Relaxed structures: Hf3ZrN4

In Hf3ZrN4, one Zr atom in 4 was replaced by Mo or Sn. All runs used one cell of 32 atoms, in which the atoms and the lattice relaxed.

Mo substituting for Zr in Hf3ZrN4 (Pm-3m), 1 in 4, relaxed in PBE (Quantum ESPRESSO):
{"group": "Im-3m", "cell": {"a": 9.084}, "sites": [["Hf", "24h", 0, 0.2487, 0.2487], ["Mo", "2a", 0, 0, 0], ["N", "8c", 0.25, 0.25, 0.25], ["N", "12d", 0, 0.25, 0.5], ["N", "12e", 0, 0, 0.2507], ["Zr", "6b", 0, 0, 0.5]]}

Sn substituting for Zr in Hf3ZrN4 (Pm-3m), 1 in 4, relaxed in PBE (Quantum ESPRESSO):
{"group": "Im-3m", "cell": {"a": 9.156}, "sites": [["Hf", "24h", 0, 0.2538, 0.2538], ["N", "8c", 0.25, 0.25, 0.25], ["N", "12d", 0, 0.25, 0.5], ["N", "12e", 0, 0, 0.251], ["Sn", "2a", 0, 0, 0], ["Zr", "6b", 0, 0, 0.5]]}
